Computed properties of Ag7Cu (Fmmm)

The starting structure is a calculated one from the Open Quantum Materials Database.

r2SCAN: meta-GGA DFT (our DFT code), gave the structure
HSE06: hybrid DFT (our DFT code), relaxed for itself
PBEsol: plane-wave DFT (our DFT code), relaxed for itself
PET-OMAD-S: machine-learned potential, relaxed for itself

Computing times, on virtual CPUs of a shared Intel Xeon server
Method | k-points | One run
r2SCAN (our DFT code) | 8×8×8 | 2.6 min on 1 CPU
PBEsol (our DFT code) | 8×8×8 | 1.7 min on 1 CPU
SCAN+rVV10 (VASP) | 8×8×8 | not given
r2SCAN+D3(BJ)-ATM (our DFT code) | 8×8×8 | 94 s on 1 CPU
HSE06 (our DFT code) | 7×7×7 | 84 s on 8 CPUs
PET-OMAD-S | n/a | under 1 s on 1 CPU
One run is the wall time to compute the 8-atom cell from scratch, at fixed geometry with those k-points, plus any analysis of its bands, orbitals and charges, which differs between methods.

HSE06 tends to make a metal's bands too wide and its moments too large, so a GGA is often nearer to measurement. The density of states is a broadened average over interpolated bands, and can be 20% or more from the value at the Fermi level itself.

The crystal is orthorhombic (Fmmm). Its primitive cell in extended XYZ format, in Å:
8
Lattice="0 4.0539 5.6997 2.8756 0 5.6997 2.8756 4.0539 0" pbc="T T T"
Cu 0 0 0
Ag 2.876 4.054 5.7
Ag 2.876 4.054 2.784
Ag 2.876 4.054 8.615
Ag 1.438 2.027 1.396
Ag 4.313 6.081 10.004
Ag 1.438 2.027 4.304
Ag 4.313 6.081 7.095

Property | r2SCAN | HSE06 | PBEsol | PET-OMAD-S
Formation energy (eV/atom) | 0.048 | 0.031 | 0.042 | 0.041
Volume per atom (Å³) | 16.61 | 17.07 | 16.05 | 16.01
Bulk modulus (GPa) | n/a | n/a | 123 | 116
Density of states at E_F (states/eV per atom) | 0.26 | 0.25 | 0.27 | n/a
Shear modulus (GPa) | n/a | n/a | 33 | 37
Debye temperature from elasticity (K) | n/a | n/a | 234 | 248
Highest phonon at Γ (cm⁻¹) | 175 | n/a | 188 | 187

It has no band gap in r2SCAN. It has none in HSE06 either.

At 0 K, r2SCAN finds no imaginary vibration at the zone centre. In r2SCAN it is unstable against its elements.